Computed properties of RuCu3Ga5 (I-4m2)

This crystal was modelled from RuCu3Al5 (F222; itself made from Al2Cu by substitution) by replacing Al by Ga.

Method
Structure relaxed by r2SCAN in the program VASP. Relaxed separately: the machine-learned potential PET-OMat-S.

Computing times, on virtual CPUs of a shared Intel Xeon server
Method | k-points | One run
r2SCAN (VASP) | 8×8×8 | not given
r2SCAN (GPAW) | 8×8×8 | 15 min on 8 CPUs
TM (VASP) | 8×8×8 | not given
PET-OMat-S | n/a | under 1 s on 1 CPU
One run is the wall time to compute the 9-atom cell from scratch, at fixed geometry with those k-points, plus any analysis of its bands, orbitals and charges, which differs between methods.

The density of states is a broadened average over interpolated bands, and can be 20% or more from the value at the Fermi level itself.

Structure
The crystal is tetragonal (I-4m2). Its primitive cell in fractional coordinates:
a, b, c = 3.919, 3.919, 9.502 Å; α, β, γ = 101.9°, 78.1°, 90°
Ga 0.9094 0.5906 0.1811
Ga 0.4218 0.0782 0.1563
Ga 0.25 0.25 0.5
Ga 0.5906 0.9094 0.8189
Ga 0.0782 0.4218 0.8437
Cu 0.5 0.5 0
Cu 0.8346 0.1654 0.3308
Cu 0.1654 0.8346 0.6692
Ru 0.75 0.75 0.5

Properties
Property | Method and value
Formation energy (eV/atom) | r2SCAN gives 0.023, PET-OMat-S gives 0.044
Volume per atom (Å³) | r2SCAN gives 15.51, PET-OMat-S gives 16.10
Bulk modulus (GPa) | PET-OMat-S gives 93
Density of states at E_F (states/eV per atom) | r2SCAN gives 0.42

It has no band gap in r2SCAN.

Stability
At 0 K, PET-OMat-S finds no imaginary vibration in a supercell of 36 atoms. In r2SCAN it is unstable against its elements.